Computed properties of CsYMn2O6 (P-6m2)

CsYMn2O6 was modelled from RbYMn2O6 (P-6m2; itself made from BaMnO3 by substitution) by replacing Rb by Cs.

Method
VASP relaxed the cell in PBE, with PBE PAW potentials (O, Mn_pv, Y_sv, Cs_sv), a 520 eV cutoff, Gaussian smearing of 0.1 eV. A copy was also relaxed with the machine-learned potential SevenNet-l3i5.

Computing times, on virtual CPUs of a shared server
Method | k-points | One run
PBE (VASP) | 7×7×6 | 3.4 min on 2 CPUs
SevenNet-l3i5 | n/a | 1.3 s on 1 CPU
One run is the wall time to compute the 10-atom cell from scratch, at fixed geometry with those k-points, plus any analysis of its bands, orbitals and charges, which differs between methods.

A machine-learned potential finds that this structure, once disturbed, distorts and gains at least 241 meV per atom. The density of states is a broadened average over interpolated bands, and can be 20% or more from the value at the Fermi level itself. PBE often misses the gap of magnetic compounds like this one. The formation energy's elemental references include antiferromagnetic fcc Mn. The spins were started parallel, and another order may lie lower.

Structure
data_CsYMn2O6
_symmetry_space_group_name_H-M 'P-6m2'
_symmetry_Int_Tables_number 187
_cell_length_a 5.601
_cell_length_b 5.601
_cell_length_c 4.872
_cell_angle_alpha 90
_cell_angle_beta 90
_cell_angle_gamma 120
loop_
_atom_site_label
_atom_site_fract_x
_atom_site_fract_y
_atom_site_fract_z
O1 0.3103 0.1551 0.5
O2 0.1495 0.2991 0
Mn1 0 0 0.2544
Cs1 0.3333 0.6667 0.5
Y1 0.6667 0.3333 0

Properties
Property | Method and value
Formation energy (eV/atom) | PBE gives −1.804
Spin moment per atom (μB) | PBE gives 0.59
Volume per atom (Å³) | PBE gives 13.24, SevenNet-l3i5 gives 13.72
Density of states at E_F (states/eV per atom) | PBE gives 0.13

It has no band gap in PBE, and the states at the Fermi level are mainly Mn d and O p.

Stability
At 0 K, SevenNet-l3i5 finds it unstable, with imaginary vibration at the zone centre (down to 289i cm⁻¹).